Crystal record: Hg4TiGeSe8 (C2)

Hg4TiGeSe8 was built from Hg2GeSe4 (I-4) by replacing 50% of the Ge by Ti in an ordered pattern.

r2SCAN: meta-GGA DFT (VASP), gave the structure
PBE0: hybrid DFT (VASP), at the r2SCAN geometry
PBEsol: plane-wave DFT (VASP), relaxed for itself

Computing times, on virtual CPUs of a shared Intel Xeon server
Method | k-points | One run
r2SCAN (VASP) | 4×4×3 | 3.3 min on 4 CPUs
PBEsol (VASP) | 4×4×3 | 3.5 min on 2 CPUs
mBJ (VASP) | 4×4×3 | 40 min on 2 CPUs
PBE0 (VASP) | 2×2×2 | 5.9 min on 6 CPUs
One run is the wall time to compute the 14-atom cell from scratch, at fixed geometry with those k-points, plus any analysis of its bands, orbitals and charges, which differs between methods.

Spin-orbit coupling is left out of the properties listed below, though the crystal holds Hg.

Property | r2SCAN | PBE0 | PBEsol
Band gap (eV) | 1.01 | 2.21 | 0.69
Formation energy (eV/atom) | −0.434 | n/a | −0.343
Volume per atom (Å³) | 27.66 | n/a | 26.35
Harmonic-mean electron mass (m_e) | 0.237 | n/a | 0.173
Harmonic-mean hole mass (m_e) | 1.01 | n/a | 0.89

In r2SCAN the gap is indirect; the valence edge is mainly Se p; the conduction edge is mainly Se p and Hg s. mBJ in the program VASP disagrees on the harmonic-mean electron mass, giving 0.361 m_e.

At 0 K, the machine-learned potential SevenNet-0 finds no imaginary vibration at the zone centre.

{"space_group": "C2 (No. 5)", "abc_angstrom": [8.186, 11.543, 8.197], "angles": [90, 90.02, 90], "sites": [["Ti", "2a", 0, 0.9979, 0], ["Ge", "2b", 0, 0.5014, 0.5], ["Se", "4c", 0.4671, 0.1315, 0.2761], ["Se", "4c", 0.0248, 0.126, 0.2299], ["Se", "4c", 0.2681, 0.3706, 0.0221], ["Se", "4c", 0.2234, 0.3715, 0.4638], ["Hg", "4c", 0.2503, 0.2505, 0.7416], ["Hg", "2b", 0, 0.9949, 0.5], ["Hg", "2a", 0, 0.5058, 0]]}